Relaxed structures: YNbO4

The amount of Bi in YNbO4 was varied, by putting it in place of one Nb atom in cells of 60 and 24 atoms. In each cell the atoms and the lattice relaxed.

Bi substituting for Nb in YNbO4 (I41/a), 10% Bi, relaxed in HSE06:
{"group": "I-4", "cell": {"a": 11.622, "c": 11.001}, "sites": [["Bi", "2c", 0, 0.5, 0.25], ["Nb", "2b", 0, 0, 0.5], ["Nb", "8g", 0.0996, 0.3018, 0.0061], ["Nb", "8g", 0.1024, 0.799, 0.7551], ["O", "8g", 0.0143, 0.1359, 0.4123], ["O", "8g", 0.0309, 0.181, 0.6638], ["O", "8g", 0.032, 0.6418, 0.3459], ["O", "8g", 0.0381, 0.6767, 0.0917], ["O", "8g", 0.0627, 0.1213, 0.1593], ["O", "8g", 0.0677, 0.6193, 0.5876], ["O", "8g", 0.077, 0.1692, 0.9128], ["O", "8g", 0.0827, 0.661, 0.8381], ["O", "8g", 0.2165, 0.2346, 0.3377], ["O", "8g", 0.2259, 0.7371, 0.4101], ["Y", "2a", 0, 0, 0], ["Y", "2d", 0, 0.5, 0.75], ["Y", "8g", 0.0973, 0.2985, 0.5007], ["Y", "8g", 0.1038, 0.8039, 0.2484]]}

Bi substituting for Nb in YNbO4 (I41/a), 10% Bi, relaxed in PBEsol:
{"group": "I-4", "cell": {"a": 11.589, "c": 10.912}, "sites": [["Bi", "2c", 0, 0.5, 0.25], ["Nb", "2b", 0, 0, 0.5], ["Nb", "8g", 0.0994, 0.3021, 0.007], ["Nb", "8g", 0.1027, 0.7989, 0.7559], ["O", "8g", 0.0149, 0.1367, 0.4106], ["O", "8g", 0.031, 0.1795, 0.6623], ["O", "8g", 0.0362, 0.6431, 0.3491], ["O", "8g", 0.0395, 0.6746, 0.0938], ["O", "8g", 0.0615, 0.1234, 0.1576], ["O", "8g", 0.0676, 0.621, 0.5898], ["O", "8g", 0.0747, 0.1689, 0.9114], ["O", "8g", 0.0813, 0.6598, 0.8401], ["O", "8g", 0.2176, 0.2351, 0.3396], ["O", "8g", 0.2284, 0.738, 0.4083], ["Y", "2a", 0, 0, 0], ["Y", "2d", 0, 0.5, 0.75], ["Y", "8g", 0.0966, 0.2982, 0.5007], ["Y", "8g", 0.1046, 0.8044, 0.2481]]}

Bi substituting for Nb in YNbO4 (I41/a), 10% Bi, relaxed in r2SCAN:
{"group": "I-4", "cell": {"a": 11.649, "c": 11.003}, "sites": [["Bi", "2c", 0, 0.5, 0.25], ["Nb", "2b", 0, 0, 0.5], ["Nb", "8g", 0.0998, 0.3019, 0.0056], ["Nb", "8g", 0.1022, 0.799, 0.7545], ["O", "8g", 0.0156, 0.1361, 0.4114], ["O", "8g", 0.0316, 0.1802, 0.6627], ["O", "8g", 0.0326, 0.6427, 0.347], ["O", "8g", 0.0381, 0.6761, 0.0922], ["O", "8g", 0.0625, 0.1218, 0.159], ["O", "8g", 0.0672, 0.6203, 0.589], ["O", "8g", 0.0765, 0.1685, 0.9123], ["O", "8g", 0.0816, 0.6611, 0.839], ["O", "8g", 0.2176, 0.2351, 0.3387], ["O", "8g", 0.2263, 0.7374, 0.4096], ["Y", "2a", 0, 0, 0], ["Y", "2d", 0, 0.5, 0.75], ["Y", "8g", 0.0975, 0.2985, 0.5007], ["Y", "8g", 0.1036, 0.8039, 0.2484]]}

Bi substituting for Nb in YNbO4 (I41/a), 10% Bi, relaxed in r2SCAN+D3(BJ):
{"group": "I-4", "cell": {"a": 11.616, "c": 10.949}, "sites": [["Bi", "2c", 0, 0.5, 0.25], ["Nb", "2b", 0, 0, 0.5], ["Nb", "8g", 0.0999, 0.3018, 0.0056], ["Nb", "8g", 0.1023, 0.799, 0.7545], ["O", "8g", 0.0163, 0.1362, 0.4108], ["O", "8g", 0.0317, 0.1795, 0.6622], ["O", "8g", 0.0332, 0.6426, 0.3476], ["O", "8g", 0.0382, 0.6755, 0.0927], ["O", "8g", 0.0624, 0.1225, 0.1585], ["O", "8g", 0.0672, 0.621, 0.5896], ["O", "8g", 0.0758, 0.1683, 0.9117], ["O", "8g", 0.0809, 0.661, 0.8396], ["O", "8g", 0.2183, 0.2351, 0.3395], ["O", "8g", 0.227, 0.7374, 0.4089], ["Y", "2a", 0, 0, 0], ["Y", "2d", 0, 0.5, 0.75], ["Y", "8g", 0.0975, 0.2985, 0.5008], ["Y", "8g", 0.1036, 0.8039, 0.2484]]}

Bi substituting for Nb in YNbO4 (I41/a), 25% Bi, relaxed in HSE06 (doubtful: the cells may differ in a second way, such as a distortion that only some of them made, so their differences needn't come from the stated change):
24
Lattice="2.6441 2.7328 -5.5085 -2.6441 -2.7328 -5.5085 -4.96 5.1376 0" pbc="T T T"
Y -4.944 5.125 -10.972
O -1.251 1.734 -10.072
O -3.71 3.395 -10.088
Bi -2.562 -0.082 -8.075
Nb -2.398 5.22 -8.083
O -1.425 1.326 -7.211
O -3.465 3.875 -7.25
O -4.049 1.14 -6.517
O 1.086 1.333 -6.528
O -6.035 3.834 -6.517
O -0.922 3.968 -6.528
Nb 0.019 0.027 -5.666
Y -2.496 2.582 -5.463
O -1.229 0.834 -4.564
O -3.73 4.312 -4.579
O 1.409 1.768 -3.764
O -1.245 3.533 -3.764
O -3.805 1.676 -3.681
O -6.279 3.298 -3.681
Y -2.562 -0.082 -2.818
Y -2.398 5.22 -2.785
O -1.055 1.243 -1.702
O -3.975 3.832 -1.741
Nb -2.499 2.542 -0.157

Bi substituting for Nb in YNbO4 (I41/a), 25% Bi, relaxed in PBEsol (doubtful: this method may have relaxed the cell to another structure than the given one):
24
Lattice="2.6021 2.6058 -5.4619 -2.6021 -2.6058 -5.4619 -5.197 5.2045 0" pbc="T T T"
O -3.871 3.546 -9.966
O -1.319 1.635 -9.896
Bi -2.6 -0.002 -8.179
Y -5.199 2.6 -8.185
O -3.531 3.889 -7.232
O -1.554 1.345 -7.097
O -4.257 1.261 -6.451
O 0.98 1.288 -6.465
O -6.14 3.939 -6.451
O -0.976 3.92 -6.465
Nb 0.003 0.047 -5.464
Y -7.762 2.587 -5.46
Y -2.636 2.613 -5.46
Nb 0.001 5.161 -5.464
O -3.924 4.261 -4.504
O -1.279 0.968 -4.434
O 1.345 1.56 -3.806
O -1.341 3.649 -3.806
O -3.895 1.675 -3.713
O -6.503 3.526 -3.713
Y -2.6 -0.002 -2.738
Nb -5.199 2.6 -2.731
O -4.265 3.918 -1.77
O -1.045 1.257 -1.635

Bi substituting for Nb in YNbO4 (I41/a), 25% Bi, relaxed in r2SCAN (doubtful: the cells may differ in a second way, such as a distortion that only some of them made, so their differences needn't come from the stated change):
24
Lattice="2.6473 2.7259 -5.5104 -2.6473 -2.7259 -5.5104 -5.0025 5.1599 0" pbc="T T T"
Y -4.983 5.148 -10.981
O -1.258 1.724 -10.059
O -3.744 3.427 -10.078
Bi -2.574 -0.073 -8.092
Nb -2.428 5.233 -8.108
O -3.486 3.885 -7.255
O -1.437 1.342 -7.202
O -4.082 1.154 -6.521
O 1.082 1.332 -6.534
O -6.069 3.86 -6.521
O -0.936 3.974 -6.534
Nb 0.019 0.033 -5.643
Y -2.52 2.592 -5.471
O -3.76 4.313 -4.568
O -1.244 0.855 -4.549
O 1.4 1.741 -3.786
O -1.254 3.565 -3.786
O -3.827 1.677 -3.699
O -6.324 3.337 -3.699
Y -2.574 -0.073 -2.814
Y -2.428 5.233 -2.781
O -1.064 1.238 -1.692
O -4.018 3.855 -1.744
Nb -2.521 2.547 -0.133

Bi substituting for Nb in YNbO4 (I41/a), 25% Bi, relaxed in r2SCAN+D3(BJ) (doubtful: the cells may differ in a second way, such as a distortion that only some of them made, so their differences needn't come from the stated change):
24
Lattice="2.6444 2.7311 -5.4858 -2.6444 -2.7311 -5.4858 -4.9616 5.1356 0" pbc="T T T"
Y -4.944 5.126 -10.928
O -1.248 1.724 -10.015
O -3.714 3.408 -10.026
Nb -2.399 5.217 -8.054
Bi -2.563 -0.082 -8.037
O -1.406 1.331 -7.169
O -3.479 3.872 -7.214
O -4.04 1.134 -6.496
O 1.104 1.33 -6.511
O -6.047 3.838 -6.496
O -0.941 3.969 -6.511
Nb 0.026 0.034 -5.632
Y -2.498 2.577 -5.442
O -1.233 0.844 -4.529
O -3.728 4.296 -4.54
O 1.393 1.747 -3.776
O -1.23 3.552 -3.776
O -3.806 1.665 -3.685
O -6.281 3.307 -3.685
Y -2.563 -0.082 -2.807
Y -2.399 5.217 -2.774
O -1.074 1.236 -1.683
O -3.963 3.832 -1.728
Nb -2.506 2.534 -0.146
